Relaxed structures: Mg7Ti

In Mg7Ti, one Mg atom in 21 (site 1 of 3) was replaced by Li or Ag. All runs used one cell of 24 atoms, in which the atoms and the lattice relaxed.

Mg7Ti (P-6m2), spin-polarized, relaxed in PBE (VASP):
{"group": "P-6m2", "cell": {"a": 6.354, "c": 5.022}, "sites": [["Mg", "1b", 0, 0, 0.5], ["Mg", "3j", 0.1685, 0.337, 0], ["Mg", "3k", 0.5053, 0.0105, 0.5], ["Ti", "1e", "2/3", "1/3", 0]]}

Li substituting for Mg (site 1 of 3) in Mg7Ti (P-6m2), 1 in 21, spin-polarized, relaxed in PBE (VASP):
24
Lattice="6.3971 0 5.0123 -3.1955 5.4532 5.0084 -3.1955 -5.4532 5.0084" pbc="T T T"
Mg -0.001 -0.005 2.486
Li -3.195 -3.614 5.008
Mg -1.632 -0.93 5.004
Mg 1.618 -0.912 5.013
Mg 4.78 -0.879 5.019
Mg -0.017 1.847 5.003
Ti 3.153 1.836 5.012
Ti -3.195 1.855 5.008
Mg 0.003 -5.401 7.515
Mg -1.566 -2.782 7.475
Mg 0.003 -0.03 7.515
Mg -3.192 0.051 7.505
Mg 3.198 0.051 7.524
Mg -4.756 2.675 7.545
Mg -1.641 2.694 7.507
Mg 1.647 2.694 7.522
Mg 4.762 2.675 7.484
Mg 1.572 -2.782 7.554
Mg -4.773 -0.879 10.01
Mg -1.612 -0.912 10.016
Mg 1.639 -0.93 10.025
Ti -3.147 1.836 10.017
Mg 0.023 1.847 10.027
Mg 0.007 -0.005 12.543

Ag substituting for Mg (site 1 of 3) in Mg7Ti (P-6m2), 1 in 21, spin-polarized, relaxed in PBE (VASP):
24
Lattice="6.3275 0 4.9845 -3.1643 5.4705 4.9852 -3.1643 -5.4705 4.9852" pbc="T T T"
Mg -0.015 0.043 2.438
Ag -3.164 -3.633 4.985
Mg -1.634 -0.957 4.975
Mg 1.581 -0.933 4.984
Mg 4.738 -0.877 4.993
Ti -3.164 1.843 4.985
Mg -0.015 1.845 4.984
Ti 3.144 1.807 4.97
Mg -1.562 -2.79 7.427
Mg 4.723 2.702 7.43
Mg -0.001 -5.439 7.477
Mg 1.561 -2.79 7.528
Mg -0.001 -0.024 7.477
Mg -3.143 0.066 7.476
Mg 3.142 0.066 7.478
Mg -4.724 2.702 7.525
Mg -1.646 2.721 7.476
Mg 1.645 2.721 7.478
Mg 1.633 -0.957 9.98
Mg -4.739 -0.877 9.961
Mg -1.583 -0.933 9.971
Ti -3.145 1.807 9.985
Mg 0.014 1.845 9.971
Mg 0.013 0.043 12.517
